MnPtO4 (C2/m)

MnPtO4 was built from MnPdO4 (C2/m) by replacing Pd by Pt.

How was it computed?
The geometry is from r2SCAN+D3(BJ) (VASP, 520 eV cutoff) under symmetry constraints. Single-point runs followed with the hybrid HSE06+D3(BJ) (VASP). Values from rev-vdW-DF2 (VASP) follow a separate relaxation.

Computing times, on virtual CPUs of a shared AMD EPYC server
Method | k-points | One run
r2SCAN+D3(BJ) (VASP) | 10×6×10 | not given
r2SCAN+D3(BJ) (GPAW) | 10×6×10 | 21 min on 8 CPUs
rev-vdW-DF2 (VASP) | 10×6×10 | not given
mBJ (VASP) | 10×6×10 | not given
HSE06+D3(BJ) (VASP) | 5×3×5 | not given
PBEsol+DMFT (w2dynamics) | 12×8×12 | not given
One run is the wall time to compute the 6-atom cell from scratch, at fixed geometry with those k-points, plus any analysis of its bands, orbitals and charges, which differs between methods. Semilocal runs correct the energies, forces and stresses of HSE06+D3(BJ) (VASP) for a coarse k-mesh, and a single run's time leaves them out. DMFT's k-points and times are for primitive cells, which can have fewer atoms, and one run covers its bands and all the iterations of its loop.

Spin-orbit coupling is left out of the properties listed below, though the crystal holds Pt. The formation energy's elemental references include antiferromagnetic fcc Mn. The HSE06+D3(BJ) k-mesh is coarse, which can put its gap about 0.05 eV off. The spins were started parallel, and another order may lie lower.

What does the calculation predict?
Band gap (eV): r2SCAN+D3(BJ) gives 1.26, HSE06+D3(BJ) gives 2.20, rev-vdW-DF2 gives 0.60
Formation energy (eV/atom): r2SCAN+D3(BJ) gives −1.236, rev-vdW-DF2 gives −1.151
Spin moment per atom (μB): r2SCAN+D3(BJ) gives 0.50, HSE06+D3(BJ) gives 0.50, rev-vdW-DF2 gives 0.50
Volume per atom (Å³): r2SCAN+D3(BJ) gives 11.16, rev-vdW-DF2 gives 11.27
Harmonic-mean hole mass (m_e): rev-vdW-DF2 gives 2.31

In r2SCAN+D3(BJ) the valence edge is mainly O p and Pt d; the conduction edge is mainly Mn d. In GPAW, r2SCAN+D3(BJ) gives a band gap of 1.42 eV. Dynamical mean-field theory (PBEsol+DMFT in w2dynamics; U = 6.8 eV and J = 0.76 eV on Mn d; a static U of 8 eV on O p) describes the paramagnet at 600 K. Such results depend on U and J, and a gap is typically 0.6 eV off. The paramagnet is an insulator, whose states are 5% Mn d just below the gap and 73% just above. It has a gap of about 1.4 eV and unscreened d moments of up to 3.0 μB.

What is known of its stability?
At 0 K, the machine-learned potential SevenNet-l3i5+D3(BJ) finds no imaginary vibration in a supercell of 48 atoms.

Where are the atoms?
The crystal is monoclinic, C2/m (No. 12), with a = 10.056 Å, b = 2.989 Å, c = 5.189 Å, β = 120.8°. Its sites are O 4i (0.1115, 0, 0.794), 4i (0.6091, 0, 0.262); Mn 2a (0, 0, 0); Pt 2d (0, 1/2, 1/2). Mn has 6 O at 1.91 to 1.94 Å; Pt has 6 O at 2.01 to 2.03 Å.